Relaxed structures: MnPd3Zn4

In MnPd3Zn4, a fraction x of the Mn atoms was replaced by Ti. Every composition used one cell of 16 atoms with 2 of these sites, and the atoms and the lattice relaxed.

MnPd3Zn4 (P4/mmm), spin-polarized, relaxed in r2SCAN (VASP):
{"group": "P4/mmm", "cell": {"a": 3.138, "c": 11.465}, "sites": [["Mn", "1a", 0, 0, 0], ["Pd", "1b", 0, 0, 0.5], ["Pd", "2g", 0, 0, 0.2464], ["Zn", "2h", 0.5, 0.5, 0.1266], ["Zn", "2h", 0.5, 0.5, 0.3741]]}

MnPd3Zn4 (P4/mmm), spin-polarized, relaxed in BEEF-vdW (VASP):
{"group": "P4/mmm", "cell": {"a": 3.16, "c": 11.768}, "sites": [["Mn", "1a", 0, 0, 0], ["Pd", "1b", 0, 0, 0.5], ["Pd", "2g", 0, 0, 0.2452], ["Zn", "2h", 0.5, 0.5, 0.122], ["Zn", "2h", 0.5, 0.5, 0.3726]]}

TiMnPd6Zn8 (I4/mmm), spin-polarized, relaxed in PBEsol (VASP) (doubtful):
{"group": "I4/mmm", "cell": {"a": 4.276, "c": 24.211}, "sites": [["Mn", "2b", 0, 0, 0.5], ["Pd", "4e", 0, 0, 0.1262], ["Pd", "4e", 0, 0, 0.2503], ["Pd", "4e", 0, 0, 0.3738], ["Ti", "2a", 0, 0, 0], ["Zn", "8g", 0, 0.5, 0.0649], ["Zn", "8g", 0, 0.5, 0.1877]]}

TiMnPd6Zn8 (I4/mmm), spin-polarized, relaxed in BEEF-vdW (VASP) (doubtful):
{"group": "I4/mmm", "cell": {"a": 4.403, "c": 24.662}, "sites": [["Mn", "2b", 0, 0, 0.5], ["Pd", "4e", 0, 0, 0.1259], ["Pd", "4e", 0, 0, 0.2503], ["Pd", "4e", 0, 0, 0.3738], ["Ti", "2a", 0, 0, 0], ["Zn", "8g", 0, 0.5, 0.065], ["Zn", "8g", 0, 0.5, 0.1877]]}

TiPd3Zn4 (P4/mmm), relaxed in r2SCAN (VASP):
{"group": "P4/mmm", "cell": {"a": 3.061, "c": 12.247}, "sites": [["Pd", "1b", 0, 0, 0.5], ["Pd", "2g", 0, 0, 0.2562], ["Ti", "1a", 0, 0, 0], ["Zn", "2h", 0.5, 0.5, 0.1364], ["Zn", "2h", 0.5, 0.5, 0.3772]]}

TiPd3Zn4 (P4/mmm), relaxed in PBEsol (VASP):
{"group": "P4/mmm", "cell": {"a": 3.04, "c": 12.162}, "sites": [["Pd", "1b", 0, 0, 0.5], ["Pd", "2g", 0, 0, 0.2559], ["Ti", "1a", 0, 0, 0], ["Zn", "2h", 0.5, 0.5, 0.1359], ["Zn", "2h", 0.5, 0.5, 0.3772]]}

TiPd3Zn4 (P4/mmm), relaxed in BEEF-vdW (VASP):
{"group": "P4/mmm", "cell": {"a": 3.119, "c": 12.4}, "sites": [["Pd", "1b", 0, 0, 0.5], ["Pd", "2g", 0, 0, 0.2545], ["Ti", "1a", 0, 0, 0], ["Zn", "2h", 0.5, 0.5, 0.134], ["Zn", "2h", 0.5, 0.5, 0.3764]]}
